Relaxed structures: GaAl4AsSb4

In GaAl4AsSb4, every Al atom was replaced by B or In. Each began in the structure of GaAl4AsSb4, and the atoms and the lattice relaxed within its symmetry.

GaB4AsSb4 (R3m), relaxed in PBEsol (VASP):
{"group": "R3m", "cell": {"a": 3.753, "c": 46.317}, "sites": [["As", "3a", 0, 0, 0.1568], ["B", "3a", 0, 0, 0.2016], ["B", "3a", 0, 0, 0.3966], ["B", "3a", 0, 0, 0.6], ["B", "3a", 0, 0, 0.9983], ["Ga", "3a", 0, 0, 0.8029], ["Sb", "3a", 0, 0, 0.3475], ["Sb", "3a", 0, 0, 0.551], ["Sb", "3a", 0, 0, 0.746], ["Sb", "3a", 0, 0, 0.9493]]}

GaIn4AsSb4 (R3m), relaxed in r2SCAN (VASP):
{"group": "R3m", "cell": {"a": 4.525, "c": 55.455}, "sites": [["As", "3a", 0, 0, 0.8525], ["Ga", "3a", 0, 0, 0.1974], ["In", "3a", 0, 0, 0.4021], ["In", "3a", 0, 0, 0.5969], ["In", "3a", 0, 0, 0.8047], ["In", "3a", 0, 0, 0.9995], ["Sb", "3a", 0, 0, 0.0505], ["Sb", "3a", 0, 0, 0.2455], ["Sb", "3a", 0, 0, 0.453], ["Sb", "3a", 0, 0, 0.6479]]}

GaIn4AsSb4 (R3m), relaxed in PBEsol (VASP):
{"group": "R3m", "cell": {"a": 4.502, "c": 55.17}, "sites": [["As", "3a", 0, 0, 0.8527], ["Ga", "3a", 0, 0, 0.1972], ["In", "3a", 0, 0, 0.4022], ["In", "3a", 0, 0, 0.5969], ["In", "3a", 0, 0, 0.8048], ["In", "3a", 0, 0, 0.9995], ["Sb", "3a", 0, 0, 0.0504], ["Sb", "3a", 0, 0, 0.2454], ["Sb", "3a", 0, 0, 0.453], ["Sb", "3a", 0, 0, 0.6479]]}
